Relaxed structures: RhAu5

In RhAu5, every Rh atom was replaced by Ru or Ir. Each began in the structure of RhAu5, and the atoms and the lattice relaxed within its symmetry.

RhAu5 (C2/m), relaxed in PBEsol (our DFT code) (doubtful: the k-mesh, or the interpolation on it, may be too coarse):
{"group": "C2/m", "cell": {"a": 12.244, "b": 2.841, "c": 5.833, "beta": 103.91}, "sites": [["Au", "2c", 0, 0, 0.5], ["Au", "4i", 0.1626, 0.5, 0.8369], ["Au", "4i", 0.1655, 0.5, 0.3271], ["Rh", "2a", 0, 0, 0]]}

RhAu5 (C2/m), relaxed in N12 (VASP) (doubtful: the k-mesh, or the interpolation on it, may be too coarse):
{"group": "C2/m", "cell": {"a": 12.343, "b": 2.858, "c": 5.86, "beta": 103.84}, "sites": [["Au", "2b", 0, 0.5, 0], ["Au", "4i", 0.1626, 0, 0.3369], ["Au", "4i", 0.1654, 0, 0.8271], ["Rh", "2d", 0, 0.5, 0.5]]}

RhAu5 (C2/m), relaxed in HSE06 (our DFT code) (doubtful: the k-mesh, or the interpolation on it, may be too coarse):
{"group": "C2/m", "cell": {"a": 12.418, "b": 2.852, "c": 5.88, "beta": 103.79}, "sites": [["Au", "2c", 0, 0, 0.5], ["Au", "4i", 0.162, 0.5, 0.8369], ["Au", "4i", 0.1652, 0.5, 0.3261], ["Rh", "2a", 0, 0, 0]]}

RuAu5 (C2/m), relaxed in PBEsol (our DFT code) (doubtful: the k-mesh, or the interpolation on it, may be too coarse):
{"group": "C2/m", "cell": {"a": 12.418, "b": 2.779, "c": 5.871, "beta": 103.68}, "sites": [["Au", "2c", 0, 0, 0.5], ["Au", "4i", 0.1616, 0.5, 0.8376], ["Au", "4i", 0.1656, 0.5, 0.3257], ["Ru", "2a", 0, 0, 0]]}

RuAu5 (C2/m), relaxed in N12 (VASP) (doubtful: the k-mesh, or the interpolation on it, may be too coarse):
{"group": "C2/m", "cell": {"a": 12.532, "b": 2.793, "c": 5.888, "beta": 103.58}, "sites": [["Au", "2b", 0, 0.5, 0], ["Au", "4i", 0.1618, 0, 0.3374], ["Au", "4i", 0.1655, 0, 0.826], ["Ru", "2d", 0, 0.5, 0.5]]}

RuAu5 (C2/m), relaxed in HSE06 (our DFT code) (doubtful: the k-mesh, or the interpolation on it, may be too coarse):
{"group": "C2/m", "cell": {"a": 12.432, "b": 2.803, "c": 5.968, "beta": 103.79}, "sites": [["Au", "2b", 0, 0.5, 0], ["Au", "4i", 0.1609, 0, 0.3384], ["Au", "4i", 0.1652, 0, 0.8248], ["Ru", "2d", 0, 0.5, 0.5]]}

IrAu5 (C2/m), spin-polarized, relaxed in PBEsol (our DFT code) (doubtful: the k-mesh, or the interpolation on it, may be too coarse):
{"group": "C2/m", "cell": {"a": 12.386, "b": 2.812, "c": 5.848, "beta": 103.75}, "sites": [["Au", "2c", 0, 0, 0.5], ["Au", "4i", 0.1622, 0.5, 0.8363], ["Au", "4i", 0.1663, 0.5, 0.3273], ["Ir", "2a", 0, 0, 0]]}

IrAu5 (C2/m), spin-polarized, relaxed in N12 (VASP) (doubtful: the k-mesh, or the interpolation on it, may be too coarse):
{"group": "C2/m", "cell": {"a": 12.517, "b": 2.825, "c": 5.858, "beta": 103.58}, "sites": [["Au", "2b", 0, 0.5, 0], ["Au", "4i", 0.1623, 0, 0.3362], ["Au", "4i", 0.1661, 0, 0.8275], ["Ir", "2d", 0, 0.5, 0.5]]}

IrAu5 (C2/m), spin-polarized, relaxed in HSE06 (our DFT code) (doubtful: the k-mesh, or the interpolation on it, may be too coarse):
{"group": "C2/m", "cell": {"a": 12.6, "b": 2.818, "c": 5.885, "beta": 103.39}, "sites": [["Au", "2c", 0, 0, 0.5], ["Au", "4i", 0.1618, 0.5, 0.8363], ["Au", "4i", 0.1661, 0.5, 0.3269], ["Ir", "2a", 0, 0, 0]]}
